Relaxed structures: In5P3As2

Films of In5P3As2 with (100) faces were cut to different thicknesses. Each has the bulk's composition, and bare surfaces. Indices refer to the conventional cell of the ordered crystal (C2). On the cubic axes of the simpler crystal in which P and As aren't told apart, (100) is of the type {310}. The in-plane lattice was held at the bulk's, and all atoms relaxed.

The (100) surface of In5P3As2 (C2), 4.7 Å film, relaxed in r2SCAN:
10
Lattice="9.4621 0 0 0 5.9862 0 0 0 16.7685" pbc="T T F"
As 8.338 0.972 6.494
In 6.356 5.065 6.811
In 2.362 1.168 7.306
P 7.728 2.928 7.545
P 4.734 0.217 8.384
In 0.003 4.957 8.384
P 1.741 2.928 9.223
In 7.107 1.168 9.462
In 3.113 5.065 9.957
As 1.13 0.972 10.274

The (100) surface of In5P3As2 (C2), 4.7 Å film, relaxed in PBEsol:
10
Lattice="9.4197 0 0 0 5.9596 0 0 0 16.7685" pbc="T T F"
As 8.378 1.003 6.452
In 6.361 5.038 6.807
In 2.267 1.08 7.432
P 7.778 2.92 7.557
P 4.713 0.257 8.384
In 0.003 4.989 8.384
P 1.648 2.92 9.211
In 7.159 1.08 9.336
In 3.065 5.038 9.961
As 1.048 1.003 10.316

The (100) surface of In5P3As2 (C2), 9.4 Å film, relaxed in r2SCAN:
20
Lattice="9.4621 0 0 0 5.9862 0 0 0 21.4806" pbc="T T F"
As 0.212 1.12 6.645
In 5.477 3.756 6.646
P 8.167 2.86 7.32
In 2.484 1.639 7.926
P 4.714 0.347 8.119
In 9.43 4.921 8.377
In 6.672 1.757 9.16
P 1.944 3.618 9.433
In 3.907 5.09 10.239
As 8.466 0.333 10.432
As 5.737 3.327 11.048
In 0.833 2.097 11.241
P 2.797 0.625 12.047
In 7.531 4.75 12.321
In 4.773 1.928 13.104
P 0.026 3.34 13.361
In 2.257 4.633 13.554
P 6.035 5.853 14.161
In 8.726 0.763 14.835
As 4.528 4.114 14.835

The (100) surface of In5P3As2 (C2), 9.4 Å film, relaxed in PBEsol:
20
Lattice="9.4197 0 0 0 5.9596 0 0 0 21.4806" pbc="T T F"
As 0.212 1.115 6.66
In 5.255 3.735 7.017
P 8.105 2.84 7.281
In 2.476 1.632 7.938
P 4.698 0.35 8.178
In 9.37 4.881 8.344
In 6.684 1.75 9.17
P 1.942 3.631 9.412
In 3.876 5.087 10.293
As 8.455 0.308 10.427
As 5.683 3.288 11.053
In 0.843 2.107 11.187
P 2.777 0.651 12.069
In 7.455 4.73 12.311
In 4.769 1.901 13.136
P 0.021 3.33 13.302
In 2.243 4.612 13.543
P 6.034 5.82 14.2
In 8.884 0.756 14.464
As 4.507 4.095 14.821

The (100) surface of In5P3As2 (C2), 14.1 Å film, relaxed in r2SCAN:
30
Lattice="9.4621 0 0 0 5.9862 0 0 0 26.1927" pbc="T T F"
In 6.908 5.037 6.073
As 0.181 0.973 6.64
P 8.149 2.715 7.324
In 2.503 1.452 7.887
P 4.746 0.24 8.104
In 9.444 4.724 8.446
In 6.601 1.739 9.184
P 1.974 3.421 9.394
In 3.911 4.924 10.167
As 8.449 0.238 10.365
In 0.945 1.835 11.198
As 5.707 3.281 11.16
P 2.862 0.325 12.067
In 7.555 4.755 12.318
In 4.737 1.748 13.096
P 0.006 3.26 13.096
In 1.92 4.755 13.875
P 6.613 0.325 14.125
In 8.53 1.835 14.995
As 3.767 3.281 15.032
As 1.026 0.238 15.827
In 5.563 4.924 16.026
P 7.5 3.421 16.799
In 2.873 1.739 17.009
In 0.03 4.724 17.747
P 4.728 0.24 18.088
In 6.971 1.452 18.306
P 1.325 2.715 18.869
As 9.293 0.973 19.553
In 2.566 5.037 20.12

The (100) surface of In5P3As2 (C2), 14.1 Å film, relaxed in PBEsol:
30
Lattice="9.4197 0 0 0 5.9596 0 0 0 26.1927" pbc="T T F"
In 6.907 5.131 6.292
As 0.173 0.949 6.674
P 8.106 2.694 7.322
In 2.479 1.414 7.934
P 4.733 0.238 8.124
In 9.408 4.685 8.473
In 6.576 1.741 9.196
P 1.972 3.4 9.413
In 3.899 4.904 10.178
As 8.407 0.233 10.376
In 0.943 1.82 11.2
As 5.682 3.26 11.172
P 2.848 0.318 12.068
In 7.523 4.727 12.329
In 4.716 1.728 13.096
P 0.006 3.233 13.096
In 1.909 4.727 13.863
P 6.584 0.318 14.125
In 8.489 1.82 14.993
As 3.75 3.26 15.021
As 1.025 0.233 15.817
In 5.533 4.904 16.015
P 7.46 3.4 16.779
In 2.856 1.741 16.997
In 0.024 4.685 17.72
P 4.699 0.238 18.069
In 6.953 1.414 18.259
P 1.326 2.694 18.871
As 9.259 0.949 19.519
In 2.525 5.131 19.901

The (100) surface of In5P3As2 (C2), 18.8 Å film, relaxed in r2SCAN:
40
Lattice="9.4621 0 0 0 5.9862 0 0 0 30.9048" pbc="T T F"
In 6.907 5.024 6.062
As 0.191 0.979 6.615
P 8.157 2.718 7.305
In 2.503 1.45 7.878
P 4.737 0.229 8.11
In 9.453 4.736 8.426
In 6.599 1.737 9.156
P 1.972 3.42 9.382
In 3.898 4.917 10.179
As 8.461 0.257 10.341
As 5.718 3.274 11.134
In 0.946 1.861 11.206
P 2.828 0.315 12.08
In 7.584 4.743 12.27
In 4.727 1.726 13.046
P 0.026 3.282 13.12
In 1.908 4.808 13.965
P 6.619 0.307 14.061
In 8.491 1.817 14.965
As 3.81 3.284 14.968
As 0.937 0.291 15.937
In 5.717 4.81 15.94
P 7.59 3.3 16.844
In 2.839 1.815 16.94
P 4.72 0.289 17.785
In 0.019 4.719 17.859
In 6.625 1.75 18.635
P 1.919 3.308 18.825
In 3.801 4.854 19.699
As 8.49 0.281 19.77
As 5.748 3.251 20.564
In 0.849 1.924 20.726
P 2.775 0.427 21.522
In 7.609 4.73 21.749
In 4.756 1.743 22.479
P 0.01 3.222 22.795
In 2.243 4.444 23.026
P 6.051 5.711 23.6
As 4.556 3.972 24.29
In 7.302 2.031 24.842

The (100) surface of In5P3As2 (C2), 18.8 Å film, relaxed in PBEsol:
40
Lattice="9.4197 0 0 0 5.9596 0 0 0 30.9048" pbc="T T F"
In 6.88 5.131 6.31
As 0.161 0.958 6.66
P 8.095 2.703 7.315
In 2.46 1.41 7.933
P 4.706 0.227 8.146
In 9.401 4.699 8.464
In 6.558 1.743 9.18
P 1.955 3.399 9.408
In 3.87 4.895 10.205
As 8.404 0.257 10.362
In 0.932 1.847 11.216
As 5.681 3.255 11.16
P 2.801 0.307 12.093
In 7.543 4.717 12.291
In 4.695 1.704 13.058
P 0.022 3.26 13.127
In 1.895 4.777 13.969
P 6.583 0.302 14.07
In 8.45 1.804 14.963
As 3.793 3.263 14.971
As 0.932 0.284 15.933
In 5.695 4.783 15.941
P 7.562 3.281 16.835
In 2.83 1.797 16.936
P 4.703 0.28 17.778
In 0.03 4.684 17.846
In 6.601 1.737 18.614
P 1.924 3.287 18.812
As 8.463 0.275 19.744
In 3.793 4.827 19.688
As 5.741 3.236 20.543
In 0.855 1.915 20.7
P 2.77 0.419 21.497
In 7.587 4.723 21.725
In 4.744 1.719 22.441
P 0.019 3.207 22.759
In 2.265 4.39 22.972
P 6.05 5.683 23.589
As 4.564 3.938 24.245
In 7.265 2.151 24.595
